Crystal record: LaSc3As4 (Cmmm)

This crystal was derived from LaY3As4 (Cmmm) by replacing Y by Sc.

How was it computed?
We optimised the atoms and lattice with plane-wave r2SCAN in VASP, keeping the symmetry. For comparison we relaxed it with PBEsol (VASP) and the machine-learned potential PET-OMat-S.

Computing times, on virtual CPUs of a shared Intel Xeon server
Method | k-points | One run
r2SCAN (VASP) | 6×6×9 | 4.8 min on 4 CPUs
PBEsol (VASP) | 6×6×9 | 2 min on 4 CPUs
TM (VASP) | 6×6×9 | 45 min on 2 CPUs
HSE06 (VASP) | 6×6×8 | 45 min on 16 CPUs
PET-OMat-S | n/a | under 1 s on 1 CPU
One run is the wall time to compute the 8-atom cell from scratch, at fixed geometry with those k-points, plus any analysis of its bands, orbitals and charges, which differs between methods. HSE06 (VASP) takes its exact exchange from every second k-point along each axis.

The density of states is a broadened average over interpolated bands, and can be 20% or more from the value at the Fermi level itself.

What does the calculation predict?
Property | Method and value
Formation energy (eV/atom) | r2SCAN gives −1.601, PBEsol gives −1.378, PET-OMat-S gives −1.354
Volume per atom (Å³) | r2SCAN gives 22.90, PBEsol gives 22.05, PET-OMat-S gives 22.97
Bulk modulus (GPa) | PET-OMat-S gives 76
Density of states at E_F (states/eV per atom) | r2SCAN gives 0.10, PBEsol gives 0.14

It has no band gap in r2SCAN, and the states at the Fermi level are mainly Sc d and As p. It has none in HSE06 either. r2SCAN in the program GPAW has no result, as it didn't converge within the allowed steps.

What is known of its stability?
At 0 K, PET-OMat-S finds no imaginary vibration in a supercell of 64 atoms.

Where are the atoms?
Orthorhombic, Cmmm (No. 65), with a = 8.032 Å, b = 11.350 Å, c = 4.019 Å
As 4h (0.270, 0, 1/2), 4i (0, 0.2596, 0)
Sc 2b (0, 1/2, 0), 4f (1/4, 1/4, 1/2)
La 2a (0, 0, 0)